Relaxed structures: Sr2MnFeO6

Biaxial strain was applied to Sr2MnFeO6 in the (100) plane. Positive strain is tensile. Indices refer to the conventional cell of the ordered crystal (P4/mmm). On the cubic axes of the simpler crystal in which Mn and Fe aren't told apart, (100) is of the type {110}. The atoms and the rest of the lattice relaxed, so that the only stress is the imposed one.

Sr2MnFeO6 (P4/mmm), spin-polarized, relaxed in PBEsol (VASP):
{"group": "P4/mmm", "cell": {"a": 5.381, "c": 3.783}, "sites": [["Fe", "1c", 0.5, 0.5, 0], ["Mn", "1a", 0, 0, 0], ["O", "1b", 0, 0, 0.5], ["O", "1d", 0.5, 0.5, 0.5], ["O", "4j", 0.2503, 0.2503, 0], ["Sr", "2e", 0, 0.5, 0.5]]}

Sr2MnFeO6 (P4/mmm), -1.6% biaxial strain in the (100) plane, spin-polarized, relaxed in PBEsol (VASP):
{"group": "Pmmm", "cell": {"a": 3.723, "b": 5.295, "c": 5.436}, "sites": [["Fe", "1g", 0, 0.5, 0.5], ["Mn", "1a", 0, 0, 0], ["O", "1b", 0.5, 0, 0], ["O", "1h", 0.5, 0.5, 0.5], ["O", "4u", 0, 0.25, 0.2504], ["Sr", "1d", 0.5, 0, 0.5], ["Sr", "1f", 0.5, 0.5, 0]]}

Sr2MnFeO6 (P4/mmm), -0.8% biaxial strain in the (100) plane, spin-polarized, relaxed in PBEsol (VASP):
{"group": "Pmmm", "cell": {"a": 3.753, "b": 5.338, "c": 5.408}, "sites": [["Fe", "1g", 0, 0.5, 0.5], ["Mn", "1a", 0, 0, 0], ["O", "1b", 0.5, 0, 0], ["O", "1h", 0.5, 0.5, 0.5], ["O", "4u", 0, 0.2502, 0.2504], ["Sr", "1d", 0.5, 0, 0.5], ["Sr", "1f", 0.5, 0.5, 0]]}

Sr2MnFeO6 (P4/mmm), +0.8% biaxial strain in the (100) plane, spin-polarized, relaxed in PBEsol (VASP):
{"group": "Pmmm", "cell": {"a": 3.813, "b": 5.355, "c": 5.424}, "sites": [["Fe", "1e", 0, 0.5, 0], ["Mn", "1c", 0, 0, 0.5], ["O", "1d", 0.5, 0, 0.5], ["O", "1f", 0.5, 0.5, 0], ["O", "4u", 0, 0.2503, 0.2495], ["Sr", "1b", 0.5, 0, 0], ["Sr", "1h", 0.5, 0.5, 0.5]]}

Sr2MnFeO6 (P4/mmm), +1.6% biaxial strain in the (100) plane, spin-polarized, relaxed in PBEsol (VASP):
{"group": "Pmmm", "cell": {"a": 3.844, "b": 5.329, "c": 5.467}, "sites": [["Fe", "1e", 0, 0.5, 0], ["Mn", "1c", 0, 0, 0.5], ["O", "1d", 0.5, 0, 0.5], ["O", "1f", 0.5, 0.5, 0], ["O", "4u", 0, 0.2502, 0.2493], ["Sr", "1b", 0.5, 0, 0], ["Sr", "1h", 0.5, 0.5, 0.5]]}

Sr2MnFeO6 (P4/mmm), +1.6% biaxial strain in the (100) plane, other dimensions held, spin-polarized, relaxed in PBEsol (VASP):
{"group": "Pmmm", "cell": {"a": 3.844, "b": 5.381, "c": 5.467}, "sites": [["Fe", "1e", 0, 0.5, 0], ["Mn", "1c", 0, 0, 0.5], ["O", "1d", 0.5, 0, 0.5], ["O", "1f", 0.5, 0.5, 0], ["O", "4u", 0, 0.2502, 0.2495], ["Sr", "1b", 0.5, 0, 0], ["Sr", "1h", 0.5, 0.5, 0.5]]}
